Crystal record: TiTaNb (I4mm)

The starting structure is a calculated one from the Alexandria database (agm003603739).

The geometry is from PBEsol (our DFT code, 420 eV cutoff) under symmetry constraints. Values from the hybrid HSE06 (our DFT code) follow a separate relaxation.

Computing times, on virtual CPUs of a shared AMD EPYC server
Method | k-points | One run
PBEsol (our DFT code) | 12×12×12 | 31 s on 1 CPU
r2SCAN (our DFT code) | 12×12×12 | 45 s on 1 CPU
r2SCAN-L (VASP) | 12×12×12 | not given
HSE06 (our DFT code) | 10×10×10 | 40 s on 4 CPUs
PBEsol+DMFT (w2dynamics) | 16×16×16 | not given
One run is the wall time to compute the 3-atom cell from scratch, at fixed geometry with those k-points, plus any analysis of its bands, orbitals and charges, which differs between methods. DMFT's k-points and times are for primitive cells, which can have fewer atoms, and one run covers its bands and all the iterations of its loop.

PBEsol: This metal's shear constants change too much with the k-mesh or smearing to give. The plasma energy is the unscreened one, from the bands' slopes on the Fermi surface, which was sampled on a fine grid of its own, and not on the k-mesh. It is not the plasmon's energy, which is shifted by transitions between bands. Among metals that have been measured, Drude fits to optical data mostly come within 10% of such values for simple and noble metals. They are up to about 40% lower for transition metals and their compounds, and lower still for strongly correlated ones. The mean over directions is a root mean square. Spin-orbit coupling can matter with Ta: in tests on metals with 5d elements, it lowered the plasma energy by 5% typically and 17% at most. The product ρλ of resistivity and mean free path follows from the Fermi surface alone, which was sampled on a fine grid of its own, and not on the k-mesh. It assumes one mean free path λ for all electrons, and gives neither ρ nor λ by itself. The smaller it is, the less resistivity a thin film's or wire's surfaces add. As a guide to real films it is rough: among metals that have been measured, fits to resistivity against thickness match it for some, and are larger for most, at times tenfold. The mean over directions is a harmonic one, and can be far from the value in any one direction: here the values in the basal plane and along c differ by a factor of up to 1.6. Spin-orbit coupling can matter with Ta: in tests on W and Pt, it raised ρλ by 10 to 25%. HSE06 tends to make a metal's bands too wide and its moments too large, so a GGA is often nearer to measurement.

data_TiTaNb
_symmetry_space_group_name_H-M 'I4mm'
_symmetry_Int_Tables_number 107
_cell_length_a 3.273
_cell_length_b 3.273
_cell_length_c 9.623
_cell_angle_alpha 90
_cell_angle_beta 90
_cell_angle_gamma 90
loop_
_atom_site_label
_atom_site_fract_x
_atom_site_fract_y
_atom_site_fract_z
Ti1 0 0 0.9998
Nb1 0 0 0.3327
Ta1 0 0 0.6728

Formation energy (eV/atom): PBEsol gives 0.052, HSE06 gives 0.100
Volume per atom (Å³): PBEsol gives 17.18, HSE06 gives 17.72
Drude plasma energy (mean over directions), in eV: PBEsol gives 6.24
Resistivity times mean free path, ρλ (mean over directions), in 10⁻¹⁶ Ω m²: PBEsol gives 4.98

It has no band gap in PBEsol, and the states at the Fermi level are mainly Ti d, Nb d and Ta d. It has none in HSE06 either. Dynamical mean-field theory (PBEsol+DMFT in w2dynamics; U = 3 eV and J = 0.48 eV on Nb d; U = 3.7 eV and J = 0.57 eV on Ti d) describes the paramagnet at 600 K. Such results depend on U and J. The paramagnet is a Fermi liquid. It has a mass enhancement of 1.1 and no large unscreened d moment.

A sample of this composition has been made, with a cell that fits Im-3m (Zýka et al., 2019).

At 0 K, PBEsol finds no imaginary vibration in a supercell of 192 atoms, though r2SCAN in our DFT code finds an imaginary vibration in a supercell of 192 atoms, which may only come from too few k-points. In PBEsol it is unstable against its elements.